Relaxed structures: Ag2In2SeTe3

In Ag2In2SeTe3, one Te atom in 12 (site 1 of 2) was replaced by Sb, I or Bi. All runs used one cell of 32 atoms, in which the atoms and the lattice relaxed.

Ag2In2SeTe3 (C2), relaxed in r2SCANh:
{"group": "C2", "cell": {"a": 14.019, "b": 6.446, "c": 6.4, "beta": 116.48}, "sites": [["Ag", "4c", 0.1188, 0.0009, 0.856], ["In", "4c", 0.1221, 0.4805, 0.3809], ["Se", "2b", 0, 0.2494, 0.5], ["Te", "2a", 0, 0.7367, 0], ["Te", "4c", 0.2499, 0.237, 0.2458]]}

Sb substituting for Te (site 1 of 2) in Ag2In2SeTe3 (C2), 1 in 12, relaxed in r2SCAN:
32
Lattice="-2.8231 6.4412 5.7242 -2.8231 -6.4412 5.7242 14.0055 0 0.1215" pbc="T T T"
Ag 11.913 -0.037 0.928
Te 2.874 1.493 1.403
In 7.62 -0.032 2.158
Se 5.618 -1.635 2.908
Se 12.601 1.583 2.939
In 3.576 -0.14 3.595
In 10.507 -3.357 3.665
In 10.542 3.067 3.667
Te 1.35 -1.69 4.325
Te 1.395 4.716 4.339
Te 8.382 1.474 4.444
Ag -0.786 0.019 4.871
Ag 6.256 -3.152 4.986
Ag 6.283 3.224 4.963
Te -2.823 -1.703 5.724
Te -2.823 4.74 5.724
Sb 4.18 -4.738 5.785
Te 4.18 1.53 5.785
Ag 2.104 -3.152 6.584
Ag 2.076 3.224 6.607
Ag 9.146 0.019 6.699
Te -0.023 1.474 7.126
Te 7.009 -1.69 7.245
Te 6.965 4.716 7.231
In -2.148 -3.357 7.905
In -2.182 3.067 7.903
In 4.783 -0.14 7.974
Se -4.242 1.583 8.631
Se 2.741 -1.635 8.662
In 0.739 -0.032 9.412
Te 5.485 1.493 10.167
Ag -3.554 -0.037 10.641

Sb substituting for Te (site 1 of 2) in Ag2In2SeTe3 (C2), 1 in 12, relaxed in PBEsol:
32
Lattice="-2.7979 6.331 5.6436 -2.7979 -6.331 5.6436 13.9777 0 0.1677" pbc="T T T"
Ag 11.89 -0.035 0.942
Te 2.877 1.477 1.373
In 7.61 -0.028 2.15
Se 5.618 -1.653 2.885
Se 12.569 1.506 2.946
In 10.516 -3.311 3.65
In 3.583 -0.144 3.559
In 10.523 3.009 3.658
Te 1.344 -1.653 4.306
Te 1.389 4.642 4.316
Te 8.352 1.451 4.447
Ag -0.769 0.019 4.814
Ag 6.279 -3.091 4.946
Ag 6.281 3.17 4.936
Te -2.798 -1.638 5.644
Te -2.798 4.696 5.644
Sb 4.191 -4.609 5.727
Te 4.191 1.54 5.727
Ag 2.103 -3.091 6.509
Ag 2.101 3.17 6.519
Ag 9.151 0.019 6.641
Te 0.03 1.451 7.008
Te 7.038 -1.653 7.149
Te 6.993 4.642 7.139
In -2.134 -3.311 7.805
In -2.141 3.009 7.797
In 4.799 -0.144 7.896
Se -4.187 1.506 8.509
Se 2.764 -1.653 8.57
In 0.772 -0.028 9.305
Te 5.505 1.477 10.082
Ag -3.508 -0.035 10.513

I substituting for Te (site 1 of 2) in Ag2In2SeTe3 (C2), 1 in 12, relaxed in r2SCAN:
32
Lattice="-2.8799 6.4648 5.7643 -2.8799 -6.4648 5.7643 14.1635 0 0.0609" pbc="T T T"
Ag 12.043 0 0.876
Te 2.848 1.524 1.428
In 7.753 -0.198 2.472
Se 5.568 -1.64 2.874
Se 12.716 1.571 2.929
In 10.67 -3.383 3.636
In 3.53 -0.126 3.61
In 10.696 3.105 3.652
Te 1.36 4.757 4.337
Te 1.345 -1.727 4.354
Te 8.473 1.608 4.512
Ag 6.451 -3.071 4.887
Ag -0.793 -0.022 4.923
Ag 6.276 3.245 5.034
I 4.202 -5.001 5.795
Te -2.88 -1.702 5.764
Te 4.202 1.533 5.795
Te -2.88 4.816 5.764
Ag 2.128 3.245 6.556
Ag 1.952 -3.071 6.702
Ag 9.197 -0.022 6.667
Te -0.069 1.608 7.077
Te 7.059 -1.727 7.235
Te 7.044 4.757 7.253
In -2.292 3.105 7.938
In -2.267 -3.383 7.954
In 4.874 -0.126 7.98
Se 2.835 -1.64 8.716
Se -4.312 1.571 8.661
In 0.651 -0.198 9.118
Te 5.556 1.524 10.162
Ag -3.639 0 10.714

I substituting for Te (site 1 of 2) in Ag2In2SeTe3 (C2), 1 in 12, relaxed in PBEsol:
32
Lattice="-2.8474 6.3728 5.6887 -2.8474 -6.3728 5.6887 14.0589 0 0.0875" pbc="T T T"
Ag 11.962 0.009 0.88
Te 2.853 1.514 1.385
In 7.698 -0.205 2.457
Se 5.528 -1.662 2.856
Se 12.638 1.505 2.918
In 10.592 -3.329 3.614
In 3.506 -0.122 3.57
In 10.63 3.058 3.622
Te 1.326 -1.7 4.338
Te 1.337 4.7 4.322
Te 8.403 1.594 4.495
Ag 6.357 -3.063 4.862
Ag -0.77 -0.015 4.872
Ag 6.24 3.201 4.985
I 4.182 -4.89 5.732
Te -2.847 -1.63 5.689
Te 4.182 1.551 5.732
Te -2.847 4.781 5.689
Ag 2.124 3.201 6.479
Ag 2.007 -3.063 6.603
Ag 9.135 -0.015 6.593
Te -0.039 1.594 6.97
Te 7.038 -1.7 7.127
Te 7.027 4.7 7.143
In -2.266 3.058 7.843
In -2.228 -3.329 7.851
In 4.858 -0.122 7.895
Se -4.274 1.505 8.547
Se 2.836 -1.662 8.609
In 0.666 -0.205 9.008
Te 5.511 1.514 10.08
Ag -3.598 0.009 10.585

Bi substituting for Te (site 1 of 2) in Ag2In2SeTe3 (C2), 1 in 12, spin-polarized, relaxed in r2SCAN:
32
Lattice="-2.8353 6.4591 5.7651 -2.8353 -6.4591 5.7651 13.9734 0 0.0756" pbc="T T T"
Ag 11.876 -0.064 0.915
Te 2.85 1.471 1.397
In 7.59 -0.023 2.14
Se 5.581 -1.629 2.856
Se 12.564 1.579 2.909
In 3.56 -0.137 3.607
In 10.473 -3.373 3.655
In 10.505 3.044 3.677
Te 1.342 -1.71 4.305
Te 1.394 4.716 4.344
Te 8.36 1.441 4.459
Ag 6.414 -3.013 4.915
Ag -0.801 -0.008 4.875
Ag 6.28 3.203 4.993
Bi 4.151 -4.606 5.803
Te -2.835 -1.724 5.765
Te 4.151 1.524 5.803
Te -2.835 4.738 5.765
Ag 2.023 3.203 6.613
Ag 1.888 -3.013 6.691
Ag 9.104 -0.008 6.731
Te -0.057 1.441 7.147
Te 6.961 -1.71 7.301
Te 6.909 4.716 7.262
In -2.203 3.044 7.929
In -2.171 -3.373 7.951
In 4.743 -0.137 7.999
Se -4.262 1.579 8.697
Se 2.722 -1.629 8.75
In 0.713 -0.023 9.466
Te 5.453 1.471 10.209
Ag -3.574 -0.064 10.691

Bi substituting for Te (site 1 of 2) in Ag2In2SeTe3 (C2), 1 in 12, spin-polarized, relaxed in PBEsol:
32
Lattice="-2.807 6.354 5.69 -2.807 -6.354 5.69 13.9171 0 0.1155" pbc="T T T"
Ag 11.833 -0.06 0.926
Te 2.854 1.45 1.362
In 7.565 -0.008 2.131
Se 5.573 -1.642 2.83
Se 12.514 1.504 2.912
In 10.448 -3.325 3.638
In 3.558 -0.14 3.573
In 10.467 2.987 3.665
Te 1.334 -1.683 4.293
Te 1.385 4.65 4.324
Te 8.309 1.422 4.465
Ag -0.781 -0.012 4.822
Ag 6.388 -2.977 4.871
Ag 6.258 3.157 4.964
Bi 4.152 -4.478 5.748
Te -2.807 -1.659 5.69
Te 4.152 1.538 5.748
Te -2.807 4.697 5.69
Ag 2.045 3.157 6.531
Ag 1.915 -2.977 6.625
Ag 9.084 -0.012 6.674
Te -0.006 1.422 7.03
Te 6.969 -1.683 7.202
Te 6.918 4.65 7.172
In -2.164 2.987 7.831
In -2.145 -3.325 7.857
In 4.745 -0.14 7.923
Se -4.211 1.504 8.583
Se 2.73 -1.642 8.666
In 0.738 -0.008 9.365
Te 5.449 1.45 10.133
Ag -3.53 -0.06 10.569

Bi substituting for Te (site 1 of 2) in Ag2In2SeTe3 (C2), 1 in 12, spin-polarized, relaxed in r2SCANh:
32
Lattice="-2.8277 6.4582 5.7581 -2.8277 -6.4582 5.7581 13.9292 0 0.0722" pbc="T T T"
Ag 11.84 -0.059 0.911
Te 2.838 1.473 1.404
In 7.566 -0.034 2.139
Se 5.559 -1.619 2.853
Se 12.526 1.591 2.904
In 10.439 -3.371 3.649
In 3.546 -0.134 3.602
In 10.473 3.045 3.669
Te 1.341 -1.709 4.287
Te 1.389 4.713 4.331
Te 8.339 1.439 4.438
Ag 6.402 -3.002 4.909
Ag -0.798 -0.006 4.871
Ag 6.261 3.201 4.984
Bi 4.137 -4.632 5.794
Te -2.828 -1.735 5.758
Te 4.137 1.511 5.794
Te -2.828 4.725 5.758
Ag 2.013 3.201 6.605
Ag 1.872 -3.002 6.679
Ag 9.072 -0.006 6.717
Te -0.066 1.439 7.15
Te 6.933 -1.709 7.301
Te 6.885 4.713 7.258
In -2.165 -3.371 7.94
In -2.199 3.045 7.919
In 4.728 -0.134 7.987
Se 2.715 -1.619 8.735
Se -4.252 1.591 8.685
In 0.707 -0.034 9.449
Te 5.436 1.473 10.185
Ag -3.566 -0.059 10.677

Bi substituting for Te (site 1 of 2) in Ag2In2SeTe3 (C2), 1 in 12, spin-polarized, relaxed in HSE06:
32
Lattice="-2.8388 6.4827 5.7778 -2.8388 -6.4827 5.7778 13.971 0 0.0661" pbc="T T T"
Ag 11.874 -0.052 0.891
Te 2.842 1.49 1.42
In 7.589 -0.046 2.155
Se 5.57 -1.625 2.864
Se 12.56 1.596 2.912
In 3.554 -0.134 3.61
In 10.478 -3.384 3.653
In 10.506 3.061 3.673
Te 1.347 -1.714 4.297
Te 1.387 4.736 4.336
Te 8.363 1.457 4.439
Ag 6.412 -3.016 4.929
Ag -0.796 -0.006 4.905
Ag 6.273 3.215 5.012
Bi 4.147 -4.683 5.811
Te -2.839 -1.749 5.778
Te 4.147 1.508 5.811
Te -2.839 4.737 5.778
Ag 2.02 3.215 6.609
Ag 1.882 -3.016 6.692
Ag 9.089 -0.006 6.717
Te -0.07 1.457 7.183
Te 6.947 -1.714 7.325
Te 6.907 4.736 7.286
In -2.213 3.061 7.948
In -2.185 -3.384 7.969
In 4.739 -0.134 8.012
Se -4.267 1.596 8.71
Se 2.723 -1.625 8.758
In 0.705 -0.046 9.467
Te 5.451 1.49 10.202
Ag -3.58 -0.052 10.73
